Trigonal Pt3In2S2 from first principles

Pt3In2S2 was built from Rh3In2S2 (R-3m) by replacing Rh by Pt.

Structure relaxed by r2SCAN in a DFT program. Relaxed separately: PBEsol, the machine-learned potential PET-OMAD-S and r2SCAN+D3(BJ).

Computing times, on virtual CPUs of a shared AMD EPYC server
Method | k-points | One run
r2SCAN | 8×8×8 | 56 s on 1 CPU
PBEsol | 8×8×8 | 28 s on 1 CPU
r2SCAN+D3(BJ) | 8×8×8 | 33 s on 1 CPU
HSE06 | 8×8×8 | 48 s on 8 CPUs
PET-OMAD-S | n/a | under 1 s on 1 CPU
One run is the wall time to compute the 7-atom cell from scratch, at fixed geometry with those k-points, plus any analysis of its bands, orbitals and charges, which differs between methods.

The formation energy's elemental references include the S8 molecule.

The crystal is trigonal (R-3m). Its primitive cell in JSON:
{"lattice_angstrom": [[2.9535, 1.7052, 4.4786], [-2.9535, 1.7052, 4.4786], [0.0, -3.4104, 4.4786]], "species": ["S", "S", "Pt", "Pt", "Pt", "In", "In"], "fractional": [[0.2843, 0.2843, 0.2843], [0.7157, 0.7157, 0.7157], [0.0, 0.0, 0.5], [0.5, 0.0, 0.0], [0.0, 0.5, 0.0], [0.0, 0.0, 0.0], [0.5, 0.5, 0.5]]}

At 0 K, PBEsol finds it unstable against strain.

Property | r2SCAN | PBEsol | PET-OMAD-S | r2SCAN+D3(BJ)
Formation energy (eV/atom) | −0.498 | −0.425 | −0.430 | −0.513
Volume per atom (Å³) | 19.33 | 18.81 | 18.87 | 18.91
Highest TO phonon at Γ (cm⁻¹) | n/a | 375 | 375 | n/a

It has no band gap in r2SCAN. It has none in HSE06 either.